Crystal record: PdCdF4 (I-4)

This crystal was derived from PdZnF4 (I-4) by replacing Zn by Cd.

The geometry is from r2SCAN (VASP, 520 eV cutoff) under symmetry constraints. Single-point runs followed with the hybrid HSE06 (VASP). Values from PBEsol (VASP) and the machine-learned potential SevenNet-0 follow a separate relaxation.

Computing times, on virtual CPUs of a shared Intel Xeon server
Method | k-points | One run
r2SCAN (VASP) | 9×9×9 | 2.8 min on 4 CPUs
PBEsol (VASP) | 9×9×9 | 3.6 min on 1 CPU
SCAN (VASP) | 9×9×9 | 9 min on 2 CPUs
SCAN+rVV10 (VASP) | 9×9×9 | 7.6 min on 2 CPUs
TPSSh (VASP) | 5×5×5 | 5.5 min on 16 CPUs
HSE06 (VASP) | 5×5×5 | 11 min on 16 CPUs
SevenNet-0 | n/a | under 1 s on 1 CPU
One run is the wall time to compute the 6-atom cell from scratch, at fixed geometry with those k-points, plus any analysis of its bands, orbitals and charges, which differs between methods.

A machine-learned potential finds that this structure, once disturbed, distorts and gains at least 55 meV per atom.

The crystal is tetragonal (I-4). Its primitive cell in extended XYZ format, in Å:
6
Lattice="-3.6662 3.6662 1.6339 3.6662 -3.6662 1.6339 3.6662 3.6662 -1.6339" pbc="T T T"
F 1.78 0.568 2.217
F -0.568 1.78 1.051
F 1.887 3.098 0.583
F 4.234 1.887 -0.583
Cd 0 0 0
Pd 0 3.666 0.817

Cd has 4 F at 2.14 Å; Pd has 4 F at 1.98 Å.

Band gap (eV): r2SCAN gives 0.53, HSE06 gives 2.30, PBEsol gives 0.22
Formation energy (eV/atom): r2SCAN gives −1.790, PBEsol gives −1.517, SevenNet-0 gives −1.552
Volume per atom (Å³): r2SCAN gives 14.64, PBEsol gives 14.79, SevenNet-0 gives 17.14
Harmonic-mean electron mass (m_e): r2SCAN gives 1.931

In r2SCAN the gap is indirect; the valence edge is mainly Pd d; the conduction edge is mainly Pd d and F p. The Bethe-Salpeter method HSE06+BSE in the program VASP has no result, as its attraction between an electron and a hole came out nearly as large as the gap, or larger.

At 0 K, SevenNet-0 finds it unstable against strain.